NaLiS2 (C2/m)

The starting structure is that of NaS (R-3m), with half of the Na replaced by Li in one ordered arrangement.

PBEsol: plane-wave DFT (GPAW), gave the structure
HSE06@PBE: hybrid DFT (GPAW), at the PBEsol geometry
PET-OMat-S: machine-learned potential, relaxed for itself
r2SCAN: meta-GGA DFT (VASP), at the PBEsol geometry

Computing times, on virtual CPUs of a shared server
Method | k-points | One run
PBEsol (GPAW) | 8×8×6 | 42 s on 2 CPUs
r2SCAN (VASP) | 8×8×6 | not given
HSE06@PBE (GPAW) | 5×5×3 | 36 s on 2 CPUs
PET-OMat-S | n/a | under 1 s on 1 CPU
One run is the wall time to compute the 4-atom cell from scratch, at fixed geometry with those k-points, plus any analysis of its bands, orbitals and charges, which differs between methods.

The HSE06@PBE k-mesh misses a band edge, which was reached by a step of 0.17 eV along the PBEsol bands. The formation energy's elemental references include the S8 molecule.

Band gap (eV): PBEsol gives 1.33, HSE06@PBE gives 2.48, r2SCAN gives 1.72
Formation energy (eV/atom): PBEsol gives −0.875, PET-OMat-S gives −0.860
Volume per atom (Å³): PBEsol gives 18.29, PET-OMat-S gives 19.23
Bulk modulus (GPa): PBEsol gives 31, PET-OMat-S gives 26
Harmonic-mean electron mass (m_e): PBEsol gives 0.537, r2SCAN gives 0.543
Shear modulus (GPa): PBEsol gives 20, PET-OMat-S gives 16
Debye temperature from elasticity (K): PBEsol gives 386, PET-OMat-S gives 350
Highest TO phonon at Γ (cm⁻¹): PBEsol gives 471, PET-OMat-S gives 462

In PBEsol the gap is indirect; the valence edge is mainly S p; the conduction edge is mainly S p.

At 0 K, PBEsol finds no imaginary vibration at the zone centre.

The crystal is monoclinic (C2/m). Its primitive cell in POSCAR format:
NaLiS2
1.0
3.0362 -2.2892 -0.1455
3.0362 2.2892 -0.1455
-3.0657 0 5.4091
Li Na S
1 1 2
Direct
0.5 0.5 0.5
0 0 0
0.815 0.815 0.3274
0.185 0.185 0.6726